Relaxed structures: YSc2InN4

The amount of C in strained YSc2InN4 was varied, by putting it in place of one N atom (site 1 of 4) in cells of 32, 16 and 8 atoms. In each cell the atoms and the lattice normal to the strained plane relaxed.

YSc2InN4 (Pmm2), under +2% of biaxial strain in the (001) plane (on the ordered crystal's own axes), relaxed in PBEsol (VASP):
{"group": "Pmm2", "cell": {"a": 3.331, "b": 4.715, "c": 6.461}, "sites": [["In", "1a", 0, 0, 0.496], ["N", "1b", 0, 0.5, 0.0122], ["N", "1b", 0, 0.5, 0.4857], ["N", "1c", 0.5, 0, 0.2401], ["N", "1c", 0.5, 0, 0.7662], ["Sc", "1a", 0, 0, 0.0079], ["Sc", "1d", 0.5, 0.5, 0.2451], ["Y", "1d", 0.5, 0.5, 0.7468]]}

YSc2InN4 (Pmm2), under +2% of biaxial strain in the (001) plane (on the ordered crystal's own axes), relaxed in LDA (CP2K):
{"group": "Pmm2", "cell": {"a": 3.331, "b": 4.715, "c": 6.38}, "sites": [["In", "1a", 0, 0, 0.4964], ["N", "1b", 0, 0.5, 0.0125], ["N", "1b", 0, 0.5, 0.4857], ["N", "1c", 0.5, 0, 0.2393], ["N", "1c", 0.5, 0, 0.7671], ["Sc", "1a", 0, 0, 0.008], ["Sc", "1d", 0.5, 0.5, 0.2446], ["Y", "1d", 0.5, 0.5, 0.7465]]}

C substituting for N (site 1 of 4) in YSc2InN4 (Pmm2), under +2% of biaxial strain in the (001) plane (on the ordered crystal's own axes), 6.25% C, relaxed in PBEsol (VASP):
{"group": "Fmm2", "cell": {"a": 9.431, "b": 13.326, "c": 12.953}, "sites": [["C", "4a", 0, 0, 0.7562], ["In", "8b", 0.25, 0.25, 0.498], ["In", "8d", 0.2499, 0, 0.4978], ["N", "4a", 0, 0, 0.2558], ["N", "4a", 0, 0, 0.4922], ["N", "4a", 0, 0, 0.9931], ["N", "8c", 0, 0.2489, 0.256], ["N", "8c", 0, 0.2499, 0.9925], ["N", "16e", 0.2487, 0.1256, 0.3706], ["N", "16e", 0.2494, 0.1258, 0.1326], ["Sc", "8b", 0.25, 0.25, 0.2541], ["Sc", "8c", 0, 0.1247, 0.3723], ["Sc", "8c", 0, 0.1266, 0.874], ["Sc", "8d", 0.2496, 0, 0.7541], ["Y", "8c", 0, 0.1247, 0.124], ["Y", "8c", 0, 0.1262, 0.6222]]}

C substituting for N (site 1 of 4) in YSc2InN4 (Pmm2), under +2% of biaxial strain in the (001) plane (on the ordered crystal's own axes), 6.25% C, relaxed in LDA (CP2K):
{"group": "Fmm2", "cell": {"a": 9.431, "b": 13.326, "c": 12.778}, "sites": [["C", "4a", 0, 0, 0.7566], ["In", "8b", 0.25, 0.25, 0.4983], ["In", "8d", 0.2498, 0, 0.4981], ["N", "4a", 0, 0, 0.2558], ["N", "4a", 0, 0, 0.4922], ["N", "4a", 0, 0, 0.9923], ["N", "8c", 0, 0.2488, 0.2561], ["N", "8c", 0, 0.2499, 0.9923], ["N", "16e", 0.2486, 0.1256, 0.3702], ["N", "16e", 0.2494, 0.1258, 0.1329], ["Sc", "8b", 0.25, 0.25, 0.2541], ["Sc", "8c", 0, 0.1246, 0.3721], ["Sc", "8c", 0, 0.1269, 0.8738], ["Sc", "8d", 0.2493, 0, 0.7542], ["Y", "8c", 0, 0.1246, 0.124], ["Y", "8c", 0, 0.1263, 0.6222]]}

C substituting for N (site 1 of 4) in YSc2InN4 (Pmm2), under +2% of biaxial strain in the (001) plane (on the ordered crystal's own axes), 12.5% C, relaxed in PBEsol (VASP):
16
Lattice="3.3315 -4.7153 0 3.3315 4.7153 0 -3.3315 0 6.4977" pbc="T T T"
N 3.331 -2.358 0.076
Sc 0 0.008 0.054
Sc 3.331 -0.008 0.054
C 3.331 2.358 0.08
Sc 1.692 -2.358 1.611
N 1.666 0 1.573
N 4.997 0 1.573
Sc 1.64 2.358 1.611
N 3.331 -2.358 3.149
N 3.331 2.358 3.147
In 0 0 3.222
In 3.331 0 3.222
Y 1.65 -2.358 4.841
Y 1.682 2.358 4.841
N -1.666 0 4.966
N 1.666 0 4.966

C substituting for N (site 1 of 4) in YSc2InN4 (Pmm2), under +2% of biaxial strain in the (001) plane (on the ordered crystal's own axes), 12.5% C, relaxed in LDA (CP2K):
16
Lattice="3.3315 -4.7153 0 3.3315 4.7153 0 -3.3315 0 6.4087" pbc="T T T"
N 3.331 -2.358 0.076
Sc 0 0.004 0.054
Sc 3.331 -0.004 0.054
C 3.331 2.358 0.081
N 1.666 0 1.546
N 4.997 0 1.546
Sc 1.695 -2.358 1.586
Sc 1.636 2.358 1.586
N 3.331 -2.358 3.103
N 3.331 2.358 3.1
In 0 0.001 3.18
In 3.331 -0.001 3.18
Y 1.649 -2.358 4.775
Y 1.683 2.358 4.775
N -1.666 0 4.904
N 1.666 0 4.904

C substituting for N (site 1 of 4) in YSc2InN4 (Pmm2), under +2% of biaxial strain in the (001) plane (on the ordered crystal's own axes), 25% C, relaxed in PBEsol (VASP):
8
Lattice="-3.3315 0 0 0 -4.7153 0 0 0 6.5736" pbc="T T T"
C 0 -2.358 0.078
Sc 0 0 0.054
N -1.666 0 1.605
Sc -1.666 -2.358 1.663
N 0 -2.358 3.18
In 0 0 3.255
Y -1.666 -2.358 4.868
N -1.666 0 5.018

C substituting for N (site 1 of 4) in YSc2InN4 (Pmm2), under +2% of biaxial strain in the (001) plane (on the ordered crystal's own axes), 25% C, relaxed in LDA (CP2K):
8
Lattice="-3.3315 0 0 0 -4.7153 0 0 0 6.48" pbc="T T T"
C 0 -2.358 0.08
Sc 0 0 0.054
Sc -1.666 -2.358 1.635
N -1.666 0 1.576
N 0 -2.358 3.131
In 0 0 3.211
Y -1.666 -2.358 4.8
N -1.666 0 4.952
